Relaxed structures: Hf3TiS4Se4

In a sheet of Hf3TiS4Se4, one S atom in 12 (site 4 of 4) was replaced by P, Cl or Te. All runs used one cell of 36 atoms, in which the atoms and the in-plane lattice relaxed.

A sheet of Hf3TiS4Se4, relaxed in r2SCAN:
36
Lattice="11.0063 0 0 0 12.6567 0 0 0 16.2419" pbc="T T F"
Se 1.834 1.099 6.534
Se 5.503 1.099 6.534
Se 9.172 1.099 6.534
S 0 10.508 6.674
S 3.669 10.508 6.674
S 7.338 10.508 6.674
S 0 4.331 6.773
S 3.669 4.331 6.773
S 7.338 4.331 6.773
S 1.834 7.266 6.752
S 5.503 7.266 6.752
S 9.172 7.266 6.752
Hf 1.834 3.247 8.14
Hf 5.503 3.247 8.14
Hf 9.172 3.247 8.14
Ti 0 6.361 8.121
Ti 3.669 6.361 8.121
Ti 7.338 6.361 8.121
Hf 1.834 9.404 8.064
Hf 5.503 9.404 8.064
Hf 9.172 9.404 8.064
Hf 0 12.621 8.095
Hf 3.669 12.621 8.095
Hf 7.338 12.621 8.095
S 0 8.376 9.49
S 3.669 8.376 9.49
S 7.338 8.376 9.49
Se 0 2.113 9.713
Se 3.669 2.113 9.713
Se 7.338 2.113 9.713
Se 1.834 5.398 9.689
Se 5.503 5.398 9.689
Se 9.172 5.398 9.689
Se 1.834 11.544 9.691
Se 5.503 11.544 9.691
Se 9.172 11.544 9.691

A sheet of Hf3TiS4Se4, relaxed in PBEsol:
36
Lattice="10.837 0 0 0 12.4438 0 0 0 16.2419" pbc="T T F"
Se 1.806 1.088 6.514
Se 5.418 1.088 6.514
Se 9.031 1.088 6.514
S 1.806 7.131 6.746
S 5.418 7.131 6.746
S 9.031 7.131 6.746
S 0 10.333 6.655
S 3.612 10.333 6.655
S 7.225 10.333 6.655
S 0 4.259 6.758
S 3.612 4.259 6.758
S 7.225 4.259 6.758
Hf 1.806 3.194 8.14
Hf 5.418 3.194 8.14
Hf 9.031 3.194 8.14
Ti 0 6.251 8.121
Ti 3.612 6.251 8.121
Ti 7.225 6.251 8.121
Hf 1.806 9.243 8.063
Hf 5.418 9.243 8.063
Hf 9.031 9.243 8.063
Hf 0 12.409 8.089
Hf 3.612 12.409 8.089
Hf 7.225 12.409 8.089
S 0 8.238 9.506
S 3.612 8.238 9.506
S 7.225 8.238 9.506
Se 0 2.075 9.732
Se 3.612 2.075 9.732
Se 7.225 2.075 9.732
Se 1.806 5.31 9.706
Se 5.418 5.31 9.706
Se 9.031 5.31 9.706
Se 1.806 11.353 9.705
Se 5.418 11.353 9.705
Se 9.031 11.353 9.705

P substituting for S (site 4 of 4) in a sheet of Hf3TiS4Se4, 1 in 12, relaxed in r2SCAN:
36
Lattice="10.9669 0 0 0 12.6094 0 0 0 16.2419" pbc="T T F"
Se 1.845 1.107 6.521
Se 5.483 1.109 6.537
Se 9.122 1.107 6.521
P 0 10.469 6.573
S 1.826 7.214 6.746
S 9.141 7.214 6.746
S 3.681 10.477 6.667
S 7.286 10.477 6.667
S 0 4.303 6.779
S 3.654 4.313 6.786
S 7.313 4.313 6.786
S 5.483 7.232 6.764
Hf 1.784 9.397 8.007
Hf 9.183 9.397 8.007
Hf 0 12.516 8.039
Ti 0 6.351 8.129
Ti 3.641 6.363 8.143
Ti 7.326 6.363 8.143
Hf 5.483 9.36 8.08
Hf 3.653 12.566 8.09
Hf 7.313 12.566 8.09
Hf 1.821 3.23 8.153
Hf 9.146 3.23 8.153
Hf 5.483 3.257 8.152
S 0 8.335 9.493
S 3.642 8.348 9.499
S 7.325 8.348 9.499
Se 0 2.083 9.722
Se 3.656 2.098 9.733
Se 7.31 2.098 9.733
Se 1.824 5.375 9.714
Se 5.483 5.381 9.718
Se 9.143 5.375 9.714
Se 1.835 11.503 9.697
Se 5.483 11.504 9.711
Se 9.132 11.503 9.697

P substituting for S (site 4 of 4) in a sheet of Hf3TiS4Se4, 1 in 12, relaxed in PBEsol:
36
Lattice="10.7898 0 0 0 12.3859 0 0 0 16.2419" pbc="T T F"
Se 1.816 1.093 6.5
Se 5.395 1.098 6.518
Se 8.974 1.093 6.5
P 0 10.288 6.556
S 3.621 10.292 6.647
S 7.169 10.292 6.647
S 1.793 7.076 6.734
S 8.997 7.076 6.734
S 0 4.224 6.764
S 3.595 4.236 6.77
S 7.195 4.236 6.77
S 5.395 7.092 6.756
Hf 1.762 9.227 8.009
Hf 9.028 9.227 8.009
Hf 0 12.302 8.037
Ti 0 6.238 8.123
Ti 3.578 6.244 8.14
Ti 7.212 6.244 8.14
Hf 5.395 9.19 8.08
Hf 3.595 12.345 8.085
Hf 7.195 12.345 8.085
Hf 1.792 3.172 8.154
Hf 5.395 3.202 8.157
Hf 8.998 3.172 8.154
S 0 8.189 9.511
S 3.577 8.206 9.517
S 7.213 8.206 9.517
Se 0 2.037 9.744
Se 1.795 5.284 9.729
Se 5.395 5.293 9.733
Se 8.994 5.284 9.729
Se 1.805 11.302 9.713
Se 5.395 11.304 9.726
Se 8.985 11.302 9.713
Se 3.597 2.057 9.755
Se 7.193 2.057 9.755

Cl substituting for S (site 4 of 4) in a sheet of Hf3TiS4Se4, 1 in 12, spin-polarized, relaxed in r2SCAN:
36
Lattice="11.0019 0 0 0 12.6688 0 0 0 16.2419" pbc="T T F"
Se 5.501 1.072 6.53
Se 1.807 1.076 6.557
Se 9.195 1.076 6.557
S 0 4.342 6.74
S 3.673 4.321 6.719
S 7.329 4.321 6.719
S 1.833 7.317 6.729
S 5.501 7.29 6.705
S 9.168 7.317 6.729
Cl 0 10.517 6.681
S 3.641 10.504 6.69
S 7.361 10.504 6.69
Hf 5.501 9.414 8.027
Hf 5.501 3.23 8.115
Hf 1.853 3.305 8.107
Hf 9.149 3.305 8.107
Ti 3.701 6.333 8.085
Ti 7.301 6.333 8.085
Ti 0 6.371 8.108
Hf 3.659 12.635 8.115
Hf 7.343 12.635 8.115
Hf 0 0.117 8.227
Hf 1.931 9.323 8.156
Hf 9.071 9.323 8.156
S 0 8.405 9.495
S 3.706 8.363 9.525
S 7.296 8.363 9.525
Se 3.668 2.13 9.697
Se 7.334 2.13 9.697
Se 0 2.182 9.743
Se 1.838 5.398 9.672
Se 5.501 5.39 9.664
Se 9.164 5.398 9.672
Se 1.818 11.545 9.69
Se 5.501 11.542 9.688
Se 9.184 11.545 9.69

Cl substituting for S (site 4 of 4) in a sheet of Hf3TiS4Se4, 1 in 12, spin-polarized, relaxed in PBEsol:
36
Lattice="10.8213 0 0 0 12.439 0 0 0 16.2419" pbc="T T F"
Se 1.776 1.062 6.539
Se 5.411 1.058 6.51
Se 9.045 1.062 6.539
S 3.612 4.247 6.7
S 7.21 4.247 6.7
S 0 4.27 6.722
S 5.411 7.144 6.686
S 1.804 7.173 6.717
S 9.017 7.173 6.717
Cl 0 10.331 6.677
S 3.58 10.317 6.67
S 7.241 10.317 6.67
Hf 5.411 9.241 8.03
Hf 1.823 3.246 8.11
Hf 5.411 3.163 8.109
Hf 8.999 3.246 8.11
Ti 0 6.248 8.103
Ti 3.647 6.216 8.079
Ti 7.174 6.216 8.079
Hf 3.595 12.402 8.112
Hf 7.226 12.402 8.112
Hf 0 0.113 8.225
Hf 1.891 9.155 8.154
Hf 8.931 9.155 8.154
S 0 8.249 9.518
S 3.649 8.204 9.538
S 7.173 8.204 9.538
Se 3.611 2.095 9.72
Se 7.21 2.095 9.72
Se 1.81 5.309 9.688
Se 5.411 5.302 9.677
Se 9.012 5.309 9.688
Se 1.791 11.337 9.713
Se 5.411 11.329 9.708
Se 9.03 11.337 9.713
Se 0 2.15 9.765

Te substituting for S (site 4 of 4) in a sheet of Hf3TiS4Se4, 1 in 12, relaxed in r2SCAN:
36
Lattice="11.0501 0 0 0 12.6993 0 0 0 16.2419" pbc="T T F"
Te 0 10.527 6.167
Se 1.865 1.142 6.55
Se 5.525 1.116 6.561
Se 9.185 1.142 6.55
S 3.715 10.554 6.685
S 7.335 10.554 6.685
S 0 4.341 6.807
S 3.694 4.336 6.81
S 7.357 4.336 6.81
S 1.858 7.247 6.773
S 9.192 7.247 6.773
S 5.525 7.283 6.781
Hf 0 0.028 8.09
Ti 0 6.367 8.138
Ti 3.682 6.379 8.142
Ti 7.368 6.379 8.142
Hf 1.886 9.409 8.062
Hf 5.525 9.437 8.072
Hf 9.164 9.409 8.062
Hf 3.692 12.668 8.104
Hf 7.358 12.668 8.104
Hf 1.852 3.269 8.174
Hf 5.525 3.266 8.193
Hf 9.198 3.269 8.174
S 0 8.441 9.443
S 3.693 8.4 9.497
S 7.357 8.4 9.497
Se 1.814 11.567 9.644
Se 9.236 11.567 9.644
Se 0 2.125 9.727
Se 3.677 2.108 9.741
Se 7.373 2.108 9.741
Se 1.836 5.425 9.719
Se 5.525 5.409 9.723
Se 9.214 5.425 9.719
Se 5.525 11.589 9.705

Te substituting for S (site 4 of 4) in a sheet of Hf3TiS4Se4, 1 in 12, relaxed in PBEsol:
36
Lattice="10.8753 0 0 0 12.476 0 0 0 16.2419" pbc="T T F"
Te 0 10.342 6.169
Se 1.828 1.114 6.533
Se 5.438 1.097 6.538
Se 9.047 1.114 6.533
S 3.645 10.373 6.667
S 7.23 10.373 6.667
S 0 4.264 6.786
S 3.633 4.259 6.782
S 7.242 4.259 6.782
S 1.819 7.114 6.767
S 5.438 7.141 6.766
S 9.057 7.114 6.767
Hf 0 0.031 8.11
Ti 0 6.252 8.139
Ti 3.619 6.271 8.135
Ti 7.257 6.271 8.135
Hf 1.853 9.245 8.076
Hf 9.023 9.245 8.076
Hf 5.438 9.27 8.058
Hf 3.636 12.449 8.101
Hf 7.24 12.449 8.101
Hf 1.825 3.214 8.165
Hf 5.438 3.218 8.181
Hf 9.05 3.214 8.165
S 0 8.291 9.471
S 3.642 8.251 9.51
S 7.233 8.251 9.51
Se 0 2.091 9.747
Se 1.809 5.328 9.733
Se 5.438 5.315 9.731
Se 9.066 5.328 9.733
Se 1.792 11.365 9.674
Se 5.438 11.383 9.719
Se 9.084 11.365 9.674
Se 3.619 2.073 9.754
Se 7.256 2.073 9.754
